Trigonal In4P2BiSb from first principles

This crystal was built from Ga4P2AsSb (P3m1; itself made from GaP by substitution) by replacing Ga by In, then replacing As by Bi.

Structure relaxed by r2SCAN in our DFT code. Relaxed separately: the hybrid HSE06 (our DFT code) and PBEsol (our DFT code).

Computing times, on virtual CPUs of a shared AMD EPYC server
Method | k-points | One run
r2SCAN (our DFT code) | 6×6×2 | 44 s on 1 CPU
r2SCAN (VASP) | 6×6×2 | not given
PBEsol (our DFT code) | 6×6×2 | 22 s on 1 CPU
r2SCAN+D3(BJ) (GPAW) | 6×6×2 | not given
HSE06 (our DFT code) | 6×6×2 | 2 min on 2 CPUs
RPA@r2SCAN (VASP) | n/a | not given
One run is the wall time to compute the 8-atom cell from scratch, at fixed geometry with those k-points, plus any analysis of its bands, orbitals and charges, which differs between methods. The RPA's time for a cell covers about twenty starts of its program, on the primitive cell and several k-meshes, which count as one run.

The formation energy's elemental references include orthorhombic P.

Trigonal, P3m1 (No. 156), with a = 4.422 Å, c = 14.654 Å
P 1c (2/3, 1/3, 0.4351), 1c (2/3, 1/3, 0.9422)
In 1c (2/3, 1/3, 0.2593), 1b (1/3, 2/3, 0.9917), 1c (2/3, 1/3, 0.7676), 1b (1/3, 2/3, 0.4833)
Bi 1b (1/3, 2/3, 0.6832)
Sb 1b (1/3, 2/3, 0.1856)

Property | Method and value
Formation energy (eV/atom) | r2SCAN gives −0.178, HSE06 gives −0.149, PBEsol gives −0.027
Volume per atom (Å³) | r2SCAN gives 31.01, HSE06 gives 30.88, PBEsol gives 30.50
Bulk modulus (GPa) | HSE06 gives 50, PBEsol gives 49
Shear modulus (GPa) | HSE06 gives 23, PBEsol gives 21
Debye temperature from elasticity (K) | HSE06 gives 213, PBEsol gives 204
Highest TO phonon at Γ (cm⁻¹) | r2SCAN gives 308, HSE06 gives 312, PBEsol gives 306

It has no band gap in r2SCAN. It has none in HSE06 either. The hybrid r2SCANh in our DFT code has no result, as its electronic state failed the program's own checks. The hybrid r2SCANh in the program VASP has no result, as it failed a test of convergence.

At 0 K, r2SCAN finds no imaginary vibration at the zone centre. The RPA's numerical error is about 5 meV per atom in a crystal with a clear gap and 15 in one without, or at times three times that, so it doesn't resolve smaller differences. In RPA@r2SCAN (VASP), at the r2SCAN geometry, this crystal's formation energy from the elements is −0.115 eV/atom.